Computed properties of TlCl2Br (Cm)

The starting structure is a calculated one from the Alexandria database (agm005704813).

How was it computed?
We optimised the atoms and lattice with plane-wave HSE06+D3 in VASP, keeping the symmetry. For comparison we relaxed it with r2SCAN+D3(BJ) (our DFT code) and the machine-learned potential PET-OMat-S+D3(BJ).

Computing times, on virtual CPUs of a shared AMD EPYC server
Method | k-points | One run
HSE06+D3 (VASP) | 2×2×2 | not given
r2SCAN+D3(BJ) (our DFT code) | 5×5×5 | 89 s on 1 CPU
r2SCAN (VASP) | 5×5×5 | not given
SCAN+rVV10 (VASP) | 5×5×5 | not given
B1WC (VASP) | 3×3×3 | not given
HSE06+BSE (VASP) | 5×5×4 | not given
PET-OMat-S+D3(BJ) | n/a | under 1 s on 1 CPU
One run is the wall time to compute the 8-atom cell from scratch, at fixed geometry with those k-points, plus any analysis of its bands, orbitals and charges, which differs between methods. Semilocal runs correct the energies, forces and stresses of HSE06+D3 (VASP) for a coarse k-mesh, and a single run's time leaves them out. The time of a method with +BSE in its name includes its semilocal bands and screening, but not the run whose gap it borrows.

Spin-orbit coupling is left out of the properties listed below, though the crystal holds Tl. The formation energy's elemental references include the Br2 molecule. HSE06+D3 (VASP): In tests on layered crystals, this functional mostly had a layer's own lattice within 1%, but put the layers 2 to 3% too far apart. The HSE06+D3 k-mesh is coarse, which can put its gap about 0.1 eV off.

Where are the atoms?
Monoclinic, Cm (No. 8), with a = 6.763 Å, b = 11.591 Å, c = 6.665 Å, β = 108.8°
Cl 2a (0.777, 0, 0.768), 2a (0.211, 0, 0.237), 4b (0.260, 0.3192, 0.235)
Br 4b (0.251, 0.1686, 0.752)
Tl 4b (0.499, 0.3337, 0.000)

Tl has 2 Br at 2.72 to 2.73 and 4 Cl at 2.59 to 2.63 Å.

What does the calculation predict?
Property | Method and value
Band gap (eV) | HSE06+D3 gives 2.99, r2SCAN+D3(BJ) gives 2.15
Formation energy (eV/atom) | r2SCAN+D3(BJ) gives −0.884, PET-OMat-S+D3(BJ) gives −0.901
Volume per atom (Å³) | HSE06+D3 gives 30.90, r2SCAN+D3(BJ) gives 29.91, PET-OMat-S+D3(BJ) gives 30.12
Bulk modulus (GPa) | PET-OMat-S+D3(BJ) gives 12
Harmonic-mean electron mass (m_e) | r2SCAN+D3(BJ) gives 0.496
Shear modulus (GPa) | PET-OMat-S+D3(BJ) gives 6

In HSE06+D3 the conduction edge is mainly Tl s and Cl p. rVV10 in our DFT code disagrees on the band gap, giving 1.28 eV. Excitons were added by the Bethe-Salpeter equation (HSE06+BSE, in VASP), on r2SCAN bands moved rigidly to the gap of HSE06+D3. In tests, such excitons' binding energies lay 10 to 90% above those of published calculations. The ions are held still. In a polar crystal their screening weakens the real binding, at times severalfold if it is well under 1 eV. HSE06's gap is often 1 to 3 eV too narrow in a wide-gap crystal, and about 1 eV in a thin film, which puts the excitons too low by as much, and an index up to 15% too high. In HSE06+BSE, the lowest direct exciton's binding energy is 0.85 eV and the lowest bright exciton's energy is 2.25 eV. The binding energy counts from the smallest direct gap, and that exciton is dark or weak.

What is known of its stability?
At 0 K, HSE06+D3 finds no imaginary vibration at the zone centre.